Relaxed structures: B2PSb

In B2PSb, every P atom was replaced by N or As. Each began in the structure of B2PSb, and the atoms and the lattice relaxed within its symmetry.

B2PSb (R3m), relaxed in BEEF-vdW (VASP):
{"group": "R3m", "cell": {"a": 3.492, "c": 34.283}, "sites": [["B", "3a", 0, 0, 0.0082], ["B", "3a", 0, 0, 0.2492], ["B", "3a", 0, 0, 0.4913], ["B", "3a", 0, 0, 0.7499], ["P", "3a", 0, 0, 0.4349], ["P", "3a", 0, 0, 0.6925], ["Sb", "3a", 0, 0, 0.1833], ["Sb", "3a", 0, 0, 0.9408]]}

B2PSb (R3m), relaxed in LDA (VASP):
{"group": "R3m", "cell": {"a": 3.444, "c": 33.818}, "sites": [["B", "3a", 0, 0, 0.0082], ["B", "3a", 0, 0, 0.2492], ["B", "3a", 0, 0, 0.4913], ["B", "3a", 0, 0, 0.7499], ["P", "3a", 0, 0, 0.4347], ["P", "3a", 0, 0, 0.6923], ["Sb", "3a", 0, 0, 0.1834], ["Sb", "3a", 0, 0, 0.9409]]}

B2PSb (R3m), relaxed in r2SCAN+rVV10 (VASP):
{"group": "R3m", "cell": {"a": 3.47, "c": 34.051}, "sites": [["B", "3a", 0, 0, 0.2501], ["B", "3a", 0, 0, 0.5085], ["B", "3a", 0, 0, 0.7508], ["B", "3a", 0, 0, 0.9919], ["P", "3a", 0, 0, 0.3076], ["P", "3a", 0, 0, 0.5651], ["Sb", "3a", 0, 0, 0.0593], ["Sb", "3a", 0, 0, 0.8167]]}

B2NSb (R3m), unstable to distortion according to a learned potential, relaxed in LDA (VASP):
{"group": "R3m", "cell": {"a": 3.213, "c": 31.361}, "sites": [["B", "3a", 0, 0, 0.019], ["B", "3a", 0, 0, 0.2489], ["B", "3a", 0, 0, 0.4782], ["B", "3a", 0, 0, 0.7471], ["N", "3a", 0, 0, 0.4304], ["N", "3a", 0, 0, 0.6999], ["Sb", "3a", 0, 0, 0.1794], ["Sb", "3a", 0, 0, 0.947]]}

B2NSb (R3m), unstable to distortion according to a learned potential, relaxed in r2SCAN+rVV10 (VASP):
{"group": "R3m", "cell": {"a": 3.278, "c": 31.382}, "sites": [["B", "3a", 0, 0, 0.0186], ["B", "3a", 0, 0, 0.2495], ["B", "3a", 0, 0, 0.4789], ["B", "3a", 0, 0, 0.7469], ["N", "3a", 0, 0, 0.4309], ["N", "3a", 0, 0, 0.6999], ["Sb", "3a", 0, 0, 0.1791], ["Sb", "3a", 0, 0, 0.9462]]}

B2AsSb (R3m), relaxed in LDA (VASP):
{"group": "R3m", "cell": {"a": 3.527, "c": 34.57}, "sites": [["As", "3a", 0, 0, 0.3095], ["As", "3a", 0, 0, 0.5644], ["B", "3a", 0, 0, 0.2499], ["B", "3a", 0, 0, 0.5053], ["B", "3a", 0, 0, 0.7504], ["B", "3a", 0, 0, 0.9949], ["Sb", "3a", 0, 0, 0.0604], ["Sb", "3a", 0, 0, 0.8152]]}

B2AsSb (R3m), relaxed in r2SCAN+rVV10 (VASP):
{"group": "R3m", "cell": {"a": 3.554, "c": 34.819}, "sites": [["As", "3a", 0, 0, 0.4357], ["As", "3a", 0, 0, 0.6906], ["B", "3a", 0, 0, 0.0051], ["B", "3a", 0, 0, 0.2496], ["B", "3a", 0, 0, 0.4947], ["B", "3a", 0, 0, 0.7501], ["Sb", "3a", 0, 0, 0.1848], ["Sb", "3a", 0, 0, 0.9395]]}

B2AsSb (R3m), held on the lattice of B2PSb, relaxed in LDA (VASP):
{"group": "R3m", "cell": {"a": 3.443, "c": 33.818}, "sites": [["As", "3a", 0, 0, 0.4354], ["As", "3a", 0, 0, 0.6905], ["B", "3a", 0, 0, 0.0053], ["B", "3a", 0, 0, 0.2495], ["B", "3a", 0, 0, 0.4944], ["B", "3a", 0, 0, 0.7501], ["Sb", "3a", 0, 0, 0.1849], ["Sb", "3a", 0, 0, 0.9399]]}

B2AsSb (R3m), held on the lattice of B2PSb, relaxed in r2SCAN+rVV10 (VASP):
{"group": "R3m", "cell": {"a": 3.47, "c": 34.051}, "sites": [["As", "3a", 0, 0, 0.4355], ["As", "3a", 0, 0, 0.6905], ["B", "3a", 0, 0, 0.0052], ["B", "3a", 0, 0, 0.2495], ["B", "3a", 0, 0, 0.4945], ["B", "3a", 0, 0, 0.7501], ["Sb", "3a", 0, 0, 0.1849], ["Sb", "3a", 0, 0, 0.9397]]}
